Crystal record: Hf2Nb2Se3STe4 (P1)

Hf2Nb2Se3STe4 was derived from HfTiSe2Te2 (Cm; itself made from HfSe2 by substitution) by replacing Ti by Nb, then replacing 25% of the Se by S in an ordered pattern.

r2SCAN+D3(BJ): meta-GGA DFT (our DFT code), gave the structure
HSE06+D3(BJ): hybrid DFT (our DFT code), at the r2SCAN+D3(BJ) geometry

Computing times, on virtual CPUs of a shared AMD EPYC server
Method | k-points | One run
r2SCAN+D3(BJ) (our DFT code) | 5×5×5 | 3.2 min on 2 CPUs
r2SCAN+D3(BJ) (GPAW) | 5×5×5 | not given
HSE06+D3(BJ) (our DFT code) | 5×5×5 | 2.6 min on 8 CPUs
PBEsol+DMFT (w2dynamics) | 6×6×6 | not given
One run is the wall time to compute the 12-atom cell from scratch, at fixed geometry with those k-points, plus any analysis of its bands, orbitals and charges, which differs between methods. DMFT's k-points and times are for primitive cells, which can have fewer atoms, and one run covers its bands and all the iterations of its loop.

The formation energy's elemental references include the S8 molecule. HSE06+D3(BJ) tends to make a metal's bands too wide and its moments too large, so a GGA is often nearer to measurement. The density of states is a broadened average over interpolated bands, and can be 20% or more from the value at the Fermi level itself. The k-mesh alone can make changes of about 3% in the density of states, so its trend here is hardly resolved. A review of the runs doubts the density of states, as the average over energy may be far from the value at the Fermi level itself, and can even change the other way.

data_Hf2Nb2Se3STe4
_symmetry_space_group_name_H-M 'P1'
_symmetry_Int_Tables_number 1
_cell_length_a 7.371
_cell_length_b 7.401
_cell_length_c 7.429
_cell_angle_alpha 102.99
_cell_angle_beta 104.33
_cell_angle_gamma 119.86
loop_
_atom_site_label
_atom_site_fract_x
_atom_site_fract_y
_atom_site_fract_z
Nb1 0.5013 0.4921 0.0007
Nb2 0.9914 0.4915 0.0028
S1 0.7735 0.44 0.2159
Se1 0.2873 0.4534 0.2418
Se2 0.7169 0.0533 0.7594
Se3 0.2163 0.0532 0.7592
Te1 0.7974 0.954 0.282
Te2 0.2978 0.9545 0.2825
Te3 0.6998 0.5367 0.7218
Te4 0.1993 0.5363 0.7269
Hf1 0.0086 0.0154 0.0032
Hf2 0.5107 0.0195 0.0038

Property | r2SCAN+D3(BJ) | HSE06+D3(BJ)
Formation energy (eV/atom) | −0.992 | n/a
Volume per atom (Å³) | 25.83 | n/a
Density of states within 0.4 eV of E_F (states/eV per atom) | 0.48 | 0.40

It has no band gap in r2SCAN+D3(BJ). It has none in HSE06+D3(BJ) either. Dynamical mean-field theory (PBEsol+DMFT in w2dynamics; U = 3 eV and J = 0.48 eV on Nb d; a static U of 3 eV on S p and 3 eV on Se p and 2 eV on Te p) describes the paramagnet at 600 K. Such results depend on U and J, and some true Mott insulators stay metals. The paramagnet is a Fermi liquid. It has a mass enhancement of 1.1 and no large unscreened d moment.

Its r2SCAN+D3(BJ) energy of mixing from HfNbSe2Te2 and HfNbS2Te2 in the Cm structure is +4 meV/atom.